Computed properties of Au4CuSi (Cmmm)

This crystal was built from Au4CuGa (Cmmm) by replacing Ga by Si.

The geometry is from r2SCAN (our DFT code, 500 eV cutoff) under symmetry constraints. Values from PBEsol (our DFT code) follow a separate relaxation.

Computing times, on virtual CPUs of a shared AMD EPYC server
Method | k-points | One run
r2SCAN (our DFT code) | 9×9×9 | 66 s on 1 CPU
PBEsol (our DFT code) | 9×9×9 | 59 s on 1 CPU
SCAN+rVV10 (VASP) | 9×9×9 | not given
SCAN (VASP) | 9×9×9 | not given
HSE06 (our DFT code) | 7×7×7 | 1.8 min on 4 CPUs
One run is the wall time to compute the 6-atom cell from scratch, at fixed geometry with those k-points, plus any analysis of its bands, orbitals and charges, which differs between methods.

A machine-learned potential finds that this structure, once disturbed, distorts and gains at least 36 meV per atom. The plasma energy is the unscreened one, from the bands' slopes on the Fermi surface, which was sampled on a fine grid of its own, and not on the k-mesh. It is not the plasmon's energy, which is shifted by transitions between bands. Among metals that have been measured, Drude fits to optical data mostly come within 10% of such values for simple and noble metals. They are up to about 40% lower for transition metals and their compounds, and lower still for strongly correlated ones. The mean over directions is a root mean square. Spin-orbit coupling can matter with Au: in tests on metals with 5d elements, it lowered the plasma energy by 5% typically and 17% at most. The product ρλ of resistivity and mean free path follows from the Fermi surface alone, which was sampled on a fine grid of its own, and not on the k-mesh. It assumes one mean free path λ for all electrons, and gives neither ρ nor λ by itself. The smaller it is, the less resistivity a thin film's or wire's surfaces add. As a guide to real films it is rough: among metals that have been measured, fits to resistivity against thickness match it for some, and are larger for most, at times tenfold. The mean over directions is a harmonic one. Spin-orbit coupling can matter with Au: in tests on W and Pt, it raised ρλ by 10 to 25%.

data_Au4CuSi
_symmetry_space_group_name_H-M 'Cmmm'
_symmetry_Int_Tables_number 65
_cell_length_a 4.183
_cell_length_b 10.862
_cell_length_c 4.195
_cell_angle_alpha 90
_cell_angle_beta 90
_cell_angle_gamma 90
loop_
_atom_site_label
_atom_site_fract_x
_atom_site_fract_y
_atom_site_fract_z
Cu1 0 0 0
Si1 0 0.5 0.5
Au1 0 0.3466 0
Au2 0 0.15 0.5

At 0 K, PBEsol finds no imaginary vibration at the zone centre. In r2SCAN it is unstable against its elements.

Formation energy (eV/atom): r2SCAN gives 0.056, PBEsol gives −0.010
Volume per atom (Å³): r2SCAN gives 15.89, PBEsol gives 15.52
Drude plasma energy (mean over directions), in eV: r2SCAN gives 7.50, PBEsol gives 7.28
Resistivity times mean free path, ρλ (mean over directions), in 10⁻¹⁶ Ω m²: r2SCAN gives 9.49, PBEsol gives 9.37

It has no band gap in r2SCAN. It has none in HSE06 either. The machine-learned potential PET-OMAD-S has no result, as it relaxes the parent to another structure.